GeSn3Si2N8 (Pm)

GeSn3Si2N8 was modelled from GeSi5N8 (Pm; itself made from Si3N4 by substitution) by replacing 60% of the Si by Sn in an ordered pattern.

How was it computed?
The geometry is from PBE (our DFT code, 420 eV cutoff) under symmetry constraints. Single-point runs followed with the hybrid HSE06@PBE (GPAW). Values from the machine-learned potential MACE-MPA-0 follow a separate relaxation.

Computing times, on virtual CPUs of a shared Intel Xeon (Granite Rapids) server
Method | k-points | One run
PBE (our DFT code) | 4×9×4 | 3.6 min on 1 CPU
r2SCAN (VASP) | 4×9×4 | not given
HSE06@PBE (GPAW) | 2×5×2 | not given
MACE-MPA-0 | n/a | under 1 s on 1 CPU
One run is the wall time to compute the 14-atom cell from scratch, at fixed geometry with those k-points, plus any analysis of its bands, orbitals and charges, which differs between methods.

Where are the atoms?
data_GeSn3Si2N8
_symmetry_space_group_name_H-M 'Pm'
_symmetry_Int_Tables_number 6
_cell_length_a 8.369
_cell_length_b 3.205
_cell_length_c 8.432
_cell_angle_alpha 90
_cell_angle_beta 119.55
_cell_angle_gamma 90
loop_
_atom_site_label
_atom_site_fract_x
_atom_site_fract_y
_atom_site_fract_z
N1 0.3451 0 0.6578
N2 0.6434 0.5 0.3245
N3 0.9802 0 0.6608
N4 0.3058 0.5 0.0052
N5 0.6511 0.5 0.7127
N6 0.3465 0 0.3041
N7 0.0475 0.5 0.3299
N8 0.6671 0 0.9951
Sn1 0.2537 0 0.8432
Si1 0.4081 0.5 0.2405
Sn2 0.8182 0.5 0.598
Si2 0.5828 0 0.7602
Sn3 0.7623 0.5 0.1629
Ge1 0.1883 0 0.4049

What is known of its stability?
At 0 K, MACE-MPA-0 finds no imaginary vibration in a supercell of 56 atoms. Its PBE energy of mixing from GeSi5N8 and GeSn5N8 in the Pm structure is +70 meV/atom.

What does the calculation predict?
Property | PBE | HSE06@PBE | MACE-MPA-0
Band gap (eV) | 1.14 | 2.42 | n/a
Formation energy (eV/atom) | −0.084 | n/a | −0.230
Volume per atom (Å³) | 14.06 | n/a | 14.06
Bulk modulus (GPa) | n/a | n/a | 142

In PBE the gap is nearly direct; the valence edge is mainly N p; the conduction edge is mainly N s and Sn s.